Relaxed structures: Ta4CdC2As

In Ta4CdC2As, a fraction x of the As atoms was replaced by P. Every composition used one cell of 16 atoms with 2 of these sites, and the atoms and the lattice relaxed.

Ta4CdC2As (Amm2), relaxed in r2SCAN (VASP):
{"group": "Amm2", "cell": {"a": 13.092, "b": 3.25, "c": 5.627}, "sites": [["As", "2b", 0.5, 0, 0.6666], ["C", "4c", 0.2678, 0, 0.3334], ["Cd", "2a", 0, 0, 0], ["Ta", "4c", 0.1843, 0, 0.6667], ["Ta", "4c", 0.3595, 0, 0]]}

Ta4CdC2As (started in Amm2), relaxed in PBEsol (VASP) (doubtful: it relaxed to a cell whose proportions differ from the given one's by over 8%):
{"group": "P-6m2", "cell": {"a": 3.215, "c": 13.094}, "sites": [["As", "1b", 0, 0, 0.5], ["C", "2h", "1/3", "2/3", 0.2667], ["Cd", "1e", "2/3", "1/3", 0], ["Ta", "2g", 0, 0, 0.1823], ["Ta", "2i", "2/3", "1/3", 0.3584]]}

Ta8Cd2C4AsP (Imm2), relaxed in PBEsol (VASP) (doubtful: it relaxed to a cell whose proportions differ from the given one's by over 8%):
{"group": "Imm2", "cell": {"a": 3.215, "b": 25.906, "c": 5.567}, "sites": [["As", "2a", 0, 0, 0.6648], ["C", "4d", 0, 0.1162, 0.3329], ["C", "4d", 0, 0.3851, 0.3338], ["Cd", "4d", 0, 0.2503, 0], ["P", "2b", 0, 0.5, 0.6685], ["Ta", "4d", 0, 0.0679, 0.0052], ["Ta", "4d", 0, 0.1576, 0.6684], ["Ta", "4d", 0, 0.342, 0.6649], ["Ta", "4d", 0, 0.4307, 0.9948]]}

Ta4CdC2P (Amm2), relaxed in r2SCAN (VASP):
{"group": "Amm2", "cell": {"a": 12.92, "b": 3.231, "c": 5.595}, "sites": [["C", "4c", 0.2718, 0, 0.3333], ["Cd", "2a", 0, 0, 0.0001], ["P", "2b", 0.5, 0, 0.6666], ["Ta", "4c", 0.1876, 0, 0.6667], ["Ta", "4c", 0.3676, 0, 0]]}

Ta4CdC2P (Amm2), relaxed in PBEsol (VASP) (doubtful: it relaxed to a cell whose proportions differ from the given one's by over 8%):
{"group": "Amm2", "cell": {"a": 12.857, "b": 3.208, "c": 5.554}, "sites": [["C", "4c", 0.2711, 0, "1/3"], ["Cd", "2a", 0, 0, 0.0001], ["P", "2b", 0.5, 0, 0.6666], ["Ta", "4c", 0.1862, 0, 0.6667], ["Ta", "4c", 0.3667, 0, 0]]}
